Orthorhombic Mg2Zn5O7 from first principles

The starting structure is that of ZnO (Fm-3m), with 2/7 of the Zn replaced by Mg in one ordered arrangement.

The geometry is from r2SCAN (our DFT code, 500 eV cutoff) under symmetry constraints. Values from PBEsol (our DFT code) and the machine-learned potential SevenNet-l3i5 follow a separate relaxation.

Computing times, on virtual CPUs of a shared AMD EPYC server
Method | k-points | One run
r2SCAN (our DFT code) | 9×9×9 | 2.4 min on 1 CPU
r2SCAN (VASP) | 9×9×9 | not given
PBEsol (our DFT code) | 9×9×9 | 89 s on 1 CPU
OFR2 (VASP) | 9×9×9 | not given
r2SCAN+rVV10 (our DFT code) | 9×9×9 | 73 s on 1 CPU
r2SCANh (VASP) | 4×4×4 | not given
HSE06 (VASP) | 4×4×4 | not given
SevenNet-l3i5 | n/a | under 1 s on 1 CPU
One run is the wall time to compute the 14-atom cell from scratch, at fixed geometry with those k-points, plus any analysis of its bands, orbitals and charges, which differs between methods. Semilocal runs correct the energies, forces and stresses of r2SCANh (VASP) and HSE06 (VASP) for a coarse k-mesh, and a single run's time leaves them out.

data_Mg2Zn5O7
_symmetry_space_group_name_H-M 'Immm'
_symmetry_Int_Tables_number 71
_cell_length_a 3.009
_cell_length_b 4.247
_cell_length_c 21.035
_cell_angle_alpha 90
_cell_angle_beta 90
_cell_angle_gamma 90
loop_
_atom_site_label
_atom_site_fract_x
_atom_site_fract_y
_atom_site_fract_z
O1 0 0.5 0.072
O2 0.5 0 0.1445
O3 0 0.5 0.2162
O4 0.5 0 0
Mg1 0 0 0.2141
Zn1 0 0 0.072
Zn2 0 0 0.3561
Zn3 0 0 0.5

Mg has 6 O at 2.10 to 2.12 Å; Zn has 6 O at 2.12 to 2.14 Å.

At 0 K, PBEsol finds no imaginary vibration at the zone centre.

Property | Method and value
Formation energy (eV/atom) | r2SCAN gives −1.943, PBEsol gives −1.763, SevenNet-l3i5 gives −1.700
Bulk modulus (GPa) | PBEsol gives 178, SevenNet-l3i5 gives 166
Shear modulus (GPa) | PBEsol gives 80, SevenNet-l3i5 gives 67